Tetragonal TiTaRuAl5 from first principles

The starting structure is that of TiTaAl6 (P4/mmm), with 1/6 of the Al replaced by Ru in one ordered arrangement.

The geometry is from r2SCAN (our DFT code, 500 eV cutoff) under symmetry constraints. Single-point runs followed with the hybrid HSE06 (our DFT code). Values from PBEsol (our DFT code) and the machine-learned potential SevenNet-l3i5 follow a separate relaxation.

Computing times, on virtual CPUs of a shared Intel Xeon server
Method | k-points | One run
r2SCAN (our DFT code) | 10×10×5 | 41 s on 1 CPU
r2SCAN (VASP) | 10×10×5 | not given
PBEsol (our DFT code) | 10×10×5 | 26 s on 1 CPU
rSCAN (GPAW) | 10×10×5 | not given
HLE17 (VASP) | 10×10×5 | not given
HSE06 (our DFT code) | 8×8×4 | 55 s on 4 CPUs
SevenNet-l3i5 | n/a | under 1 s on 1 CPU
PBEsol+DMFT (w2dynamics) | 10×10×4 | not given
One run is the wall time to compute the 8-atom cell from scratch, at fixed geometry with those k-points, plus any analysis of its bands, orbitals and charges, which differs between methods. DMFT's k-points and times are for primitive cells, which can have fewer atoms, and one run covers its bands and all the iterations of its loop.

HSE06 tends to make a metal's bands too wide and its moments too large, so a GGA is often nearer to measurement. The density of states is a broadened average over interpolated bands, and can be 20% or more from the value at the Fermi level itself.

data_TiTaRuAl5
_symmetry_space_group_name_H-M 'P4/mmm'
_symmetry_Int_Tables_number 123
_cell_length_a 3.805
_cell_length_b 3.805
_cell_length_c 8.437
_cell_angle_alpha 90
_cell_angle_beta 90
_cell_angle_gamma 90
loop_
_atom_site_label
_atom_site_fract_x
_atom_site_fract_y
_atom_site_fract_z
Al1 0.5 0.5 0
Al2 0 0.5 0.2572
Ti1 0.5 0.5 0.5
Ru1 0 0 0.5
Ta1 0 0 0

At 0 K, PBEsol finds an imaginary vibration in a supercell of 256 atoms, which may only come from too few k-points.

Property | Method and value
Formation energy (eV/atom) | r2SCAN gives −0.336, PBEsol gives −0.290, SevenNet-l3i5 gives −0.320
Volume per atom (Å³) | r2SCAN gives 15.27, PBEsol gives 15.15, SevenNet-l3i5 gives 15.44
Bulk modulus (GPa) | PBEsol gives 144
Density of states at E_F (states/eV per atom) | r2SCAN gives 0.61, HSE06 gives 0.52, PBEsol gives 0.66
Shear modulus (GPa) | PBEsol gives 73
Highest phonon at Γ (cm⁻¹) | PBEsol gives 356, SevenNet-l3i5 gives 346

It has no band gap in r2SCAN. It has none in HSE06 either. Dynamical mean-field theory (PBEsol+DMFT in w2dynamics; U = 4.7 eV and J = 0.62 eV on Ru d; U = 3.7 eV and J = 0.57 eV on Ti d) describes the paramagnet at 600 K. Such results depend on U and J. The paramagnet is a Fermi liquid. It has a mass enhancement of 1.1 and no large unscreened d moment.